BaSr3Sn2S8 (C2)

This crystal was modelled from Sr2SnS4 (Ama2) by replacing 25% of the Sr by Ba in an ordered pattern.

Structure relaxed by HSE06 in a DFT program. Relaxed separately: r2SCAN, the machine-learned potential MACE-MPA-0 and the hybrid HISS.

Computing times, on virtual CPUs of a shared AMD EPYC server
Method | k-points | One run
HSE06 | 2×3×3 | 66 s on 2 CPUs
r2SCAN | 3×4×4 | 2.2 min on 1 CPU
HISS | 2×3×3 | 87 s on 2 CPUs
MACE-MPA-0 | n/a | under 1 s on 1 CPU
One run is the wall time to compute the 14-atom cell from scratch, at fixed geometry with those k-points, plus any analysis of its bands, orbitals and charges, which differs between methods. Semilocal runs correct the energies, forces and stresses of HSE06 and HISS for a coarse k-mesh, and a single run's time leaves them out.

The formation energy's elemental references include the S8 molecule. HISS is a doubly range-separated hybrid on PBE, with exact exchange only at middle range. The HSE06 k-mesh is coarse, which can put its gap about 0.05 eV off.

The crystal is monoclinic, C2 (No. 5), with a = 10.550 Å, b = 7.262 Å, c = 10.513 Å, β = 90.3°. Its sites are S 4c (0.0756, 0.184, 0.7440), 4c (0.0657, 0.762, 0.2597), 4c (0.2293, 0.315, 0.0845), 4c (0.2279, 0.346, 0.4504); Ba 2a (0, 0.001, 0); Sr 2b (0, 0.010, 1/2), 4c (0.3155, 0.043, 0.2820); Sn 4c (0.2233, 0.526, 0.2583). Ba has 8 S at 3.11 to 3.44 Å; Sn has 4 S at 2.39 to 2.41 Å.

At 0 K, HSE06 finds no imaginary vibration at the zone centre.

Property | Method and value
Band gap (eV) | HSE06 gives 3.52, r2SCAN gives 2.93, HISS gives 4.11
Formation energy (eV/atom) | HSE06 gives −1.557, r2SCAN gives −1.665, MACE-MPA-0 gives −1.411
Volume per atom (Å³) | HSE06 gives 28.76, r2SCAN gives 28.65, MACE-MPA-0 gives 29.05, HISS gives 28.40
Bulk modulus (GPa) | MACE-MPA-0 gives 30
Harmonic-mean electron mass (m_e) | r2SCAN gives 0.483, HISS gives 0.413
Harmonic-mean hole mass (m_e) | r2SCAN gives 0.78, HISS gives 0.74
Shear modulus (GPa) | MACE-MPA-0 gives 16
Debye temperature from elasticity (K) | MACE-MPA-0 gives 224

In HSE06 the gap is direct.